Relaxed structures: CdGeN2

Films of CdGeN2 with (010) faces were cut to different thicknesses. Each has the bulk's composition, and bare surfaces. Indices refer to the conventional cell of the ordered crystal (Pna21). The in-plane lattice was held at the bulk's, and all atoms relaxed.

CdGeN2 (Pna21), relaxed in r2SCAN:
{"group": "Pna2_1", "cell": {"a": 5.613, "b": 6.892, "c": 5.426}, "sites": [["Cd", "4a", 0.0789, 0.1238, 0.9999], ["Ge", "4a", 0.0663, 0.6254, 0.0031], ["N", "4a", 0.0475, 0.5927, 0.3433], ["N", "4a", 0.1141, 0.1576, 0.4151]]}

The (010) surface of CdGeN2 (Pna21), 3.4 Å film, relaxed in HSE06:
8
Lattice="5.4163 0 0 0 5.6172 0 0 0 15.1316" pbc="T T F"
N 3.192 2.262 6.485
Cd 5.304 2.245 6.8
N 0.943 0.379 6.998
Ge 2.686 0.714 7.113
Ge 5.394 4.903 8.018
N 3.651 5.238 8.134
Cd 2.596 3.372 8.332
N 0.484 3.355 8.646

The (010) surface of CdGeN2 (Pna21), 3.4 Å film, relaxed in PBEsol:
8
Lattice="5.4239 0 0 0 5.6135 0 0 0 15.1316" pbc="T T F"
N 3.206 2.273 6.45
Cd 5.295 2.244 6.852
N 0.942 0.392 6.989
Ge 2.699 0.718 7.108
Ge 5.411 4.895 8.024
N 3.654 5.222 8.143
Cd 2.583 3.369 8.279
N 0.494 3.34 8.681

The (010) surface of CdGeN2 (Pna21), 3.4 Å film, relaxed in r2SCAN:
8
Lattice="5.4258 0 0 0 5.6129 0 0 0 15.1316" pbc="T T F"
N 3.19 2.272 6.465
Cd 5.311 2.25 6.796
N 0.948 0.377 6.994
Ge 2.698 0.713 7.101
Ge 5.41 4.899 8.03
N 3.661 5.235 8.137
Cd 2.598 3.363 8.335
N 0.477 3.341 8.667

The (010) surface of CdGeN2 (Pna21), 6.9 Å film, relaxed in HSE06:
16
Lattice="5.4163 0 0 0 5.6172 0 0 0 18.5568" pbc="T T F"
N 3.183 2.177 6.383
Cd 5.317 2.219 6.678
N 0.895 0.269 6.977
Ge 2.635 0.649 7.058
N 3.594 5.289 8.244
Cd 2.703 3.282 8.262
Ge 0.03 5.193 8.444
N 0.477 3.39 8.589
N 0.477 0.582 9.967
Ge 0.03 2.385 10.113
Cd 2.703 0.473 10.294
N 3.594 2.48 10.312
Ge 2.635 3.458 11.498
N 0.895 3.077 11.579
Cd 5.317 5.028 11.879
N 3.183 4.986 12.174

The (010) surface of CdGeN2 (Pna21), 6.9 Å film, relaxed in PBEsol:
16
Lattice="5.4239 0 0 0 5.6135 0 0 0 18.5568" pbc="T T F"
N 3.184 2.201 6.374
Cd 5.305 2.213 6.718
N 0.889 0.271 6.958
Ge 2.639 0.659 7.063
Cd 2.71 3.268 8.275
N 3.597 5.273 8.258
Ge 0.036 5.188 8.439
N 0.498 3.382 8.583
N 0.498 0.575 9.973
Ge 0.036 2.381 10.118
Cd 2.71 0.462 10.282
N 3.597 2.466 10.299
Ge 2.639 3.466 11.494
N 0.889 3.078 11.599
Cd 5.305 5.019 11.839
N 3.184 5.007 12.182

The (010) surface of CdGeN2 (Pna21), 6.9 Å film, relaxed in r2SCAN:
16
Lattice="5.4258 0 0 0 5.6129 0 0 0 18.5568" pbc="T T F"
N 3.179 2.186 6.362
Cd 5.324 2.227 6.676
N 0.896 0.263 6.964
Ge 2.642 0.646 7.039
N 3.603 5.285 8.239
Cd 2.71 3.269 8.268
Ge 0.032 5.19 8.437
N 0.479 3.386 8.591
N 0.479 0.58 9.965
Ge 0.032 2.383 10.12
Cd 2.71 0.462 10.289
N 3.603 2.479 10.318
Ge 2.642 3.453 11.518
N 0.896 3.07 11.593
Cd 5.324 5.033 11.881
N 3.179 4.992 12.194

The (010) surface of CdGeN2 (Pna21), 10.3 Å film, relaxed in HSE06:
24
Lattice="5.4163 0 0 0 5.6172 0 0 0 21.9819" pbc="T T F"
N 3.169 2.258 6.416
Cd 5.308 2.283 6.69
N 0.883 0.314 6.932
Ge 2.622 0.704 7.024
N 3.589 5.327 8.197
Cd 2.703 3.308 8.357
Ge 0.024 5.243 8.402
N 0.469 3.451 8.613
N 0.482 0.649 9.907
Ge 5.414 2.445 10.122
Cd 2.729 0.458 10.187
N 3.567 2.544 10.347
N 0.858 3.073 11.635
Cd 0.021 5.159 11.795
Ge 2.706 3.173 11.86
N 3.19 4.968 12.075
N 3.177 2.166 13.369
Ge 2.732 0.374 13.58
Cd 5.411 2.309 13.625
N 0.881 0.291 13.785
Ge 5.33 4.913 14.958
N 3.591 5.303 15.05
Cd 2.599 3.335 15.291
N 0.46 3.359 15.566

The (010) surface of CdGeN2 (Pna21), 10.3 Å film, relaxed in PBEsol:
24
Lattice="5.4239 0 0 0 5.6135 0 0 0 21.9819" pbc="T T F"
N 3.167 2.285 6.41
Cd 5.293 2.275 6.735
N 0.875 0.32 6.922
Ge 2.624 0.719 7.034
N 3.591 5.312 8.211
Cd 2.707 3.301 8.366
Ge 0.029 5.24 8.406
N 0.488 3.443 8.611
N 0.499 0.642 9.922
Ge 0.003 2.441 10.129
Cd 2.732 0.451 10.181
N 3.569 2.531 10.334
N 0.857 3.082 11.648
Cd 0.02 5.162 11.801
Ge 2.714 3.172 11.853
N 3.211 4.972 12.06
N 3.2 2.171 13.371
Ge 2.741 0.374 13.575
Cd 5.419 2.313 13.616
N 0.879 0.301 13.771
Ge 5.336 4.895 14.948
N 3.587 5.294 15.06
Cd 2.581 3.338 15.247
N 0.455 3.328 15.572

The (010) surface of CdGeN2 (Pna21), 10.3 Å film, relaxed in r2SCAN:
24
Lattice="5.4258 0 0 0 5.6129 0 0 0 21.9819" pbc="T T F"
N 3.163 2.271 6.389
Cd 5.314 2.293 6.682
N 0.884 0.313 6.916
Ge 2.628 0.706 7
N 3.599 5.326 8.184
Cd 2.709 3.3 8.352
Ge 0.026 5.243 8.391
N 0.471 3.449 8.609
N 0.483 0.649 9.902
Ge 5.424 2.445 10.121
Cd 2.735 0.449 10.18
N 3.575 2.544 10.345
N 0.862 3.069 11.637
Cd 0.022 5.164 11.802
Ge 2.711 3.168 11.861
N 3.196 4.964 12.08
N 3.184 2.164 13.373
Ge 2.739 0.37 13.59
Cd 5.422 2.313 13.63
N 0.886 0.287 13.798
Ge 5.341 4.907 14.982
N 3.597 5.3 15.066
Cd 2.601 3.32 15.3
N 0.45 3.342 15.593

The (010) surface of CdGeN2 (Pna21), 13.7 Å film, relaxed in HSE06:
32
Lattice="5.4163 0 0 0 5.6172 0 0 0 25.4071" pbc="T T F"
N 3.165 2.225 6.401
Cd 5.303 2.252 6.679
N 0.88 0.288 6.94
Ge 2.619 0.677 7.024
N 3.585 5.303 8.201
Cd 2.699 3.285 8.336
Ge 0.02 5.215 8.409
N 0.466 3.42 8.6
N 0.473 0.614 9.92
Ge 5.409 2.414 10.105
Cd 2.723 0.431 10.191
N 3.562 2.522 10.323
N 0.859 3.059 11.608
Ge 2.704 3.152 11.831
Cd 0.015 5.143 11.85
N 3.184 4.938 12.086
N 3.184 2.13 13.321
Ge 2.704 0.343 13.576
Cd 0.015 2.334 13.557
N 0.859 0.25 13.799
N 3.562 5.33 15.084
Cd 2.723 3.24 15.216
Ge 5.409 5.222 15.302
N 0.473 3.422 15.487
N 0.466 0.611 16.807
Ge 0.02 2.406 16.998
Cd 2.699 0.476 17.072
N 3.585 2.495 17.206
Ge 2.619 3.486 18.383
N 0.88 3.097 18.467
Cd 5.303 5.06 18.728
N 3.165 5.034 19.006

The (010) surface of CdGeN2 (Pna21), 13.7 Å film, relaxed in PBEsol:
32
Lattice="5.4239 0 0 0 5.6135 0 0 0 25.4071" pbc="T T F"
N 3.161 2.251 6.4
Cd 5.286 2.242 6.727
N 0.871 0.292 6.933
Ge 2.619 0.69 7.038
N 3.586 5.288 8.221
Cd 2.702 3.276 8.35
Ge 0.024 5.209 8.418
N 0.483 3.41 8.602
N 0.488 0.604 9.94
Ge 5.421 2.408 10.116
Cd 2.725 0.425 10.19
N 3.564 2.509 10.317
N 0.858 3.067 11.623
Ge 2.712 3.151 11.833
Cd 0.013 5.142 11.855
N 3.205 4.943 12.075
N 3.205 2.136 13.332
Ge 2.712 0.345 13.574
Cd 0.013 2.336 13.552
N 0.858 0.26 13.784
N 3.564 5.316 15.09
Cd 2.725 3.232 15.217
Ge 5.421 5.215 15.291
N 0.488 3.411 15.467
N 0.483 0.603 16.805
Ge 0.024 2.403 16.989
Cd 2.702 0.469 17.057
N 3.586 2.481 17.186
Ge 2.619 3.497 18.369
N 0.871 3.098 18.474
Cd 5.286 5.049 18.68
N 3.161 5.058 19.007

The (010) surface of CdGeN2 (Pna21), 13.7 Å film, relaxed in r2SCAN:
32
Lattice="5.4258 0 0 0 5.6129 0 0 0 25.4071" pbc="T T F"
N 3.159 2.236 6.368
Cd 5.309 2.26 6.665
N 0.88 0.285 6.917
Ge 2.625 0.677 6.994
N 3.594 5.301 8.182
Cd 2.704 3.274 8.325
Ge 0.022 5.212 8.392
N 0.468 3.416 8.59
N 0.473 0.611 9.909
Ge 5.419 2.413 10.099
Cd 2.729 0.42 10.179
N 3.57 2.521 10.317
N 0.863 3.053 11.604
Ge 2.709 3.145 11.827
Cd 0.016 5.146 11.847
N 3.191 4.933 12.086
N 3.191 2.126 13.322
Ge 2.709 0.339 13.58
Cd 0.016 2.34 13.56
N 0.863 0.247 13.804
N 3.57 5.327 15.091
Cd 2.729 3.227 15.228
Ge 5.419 5.219 15.308
N 0.473 3.418 15.498
N 0.468 0.61 16.817
Ge 0.022 2.406 17.015
Cd 2.704 0.468 17.082
N 3.594 2.494 17.225
Ge 2.625 3.483 18.413
N 0.88 3.091 18.49
Cd 5.309 5.066 18.742
N 3.159 5.043 19.039
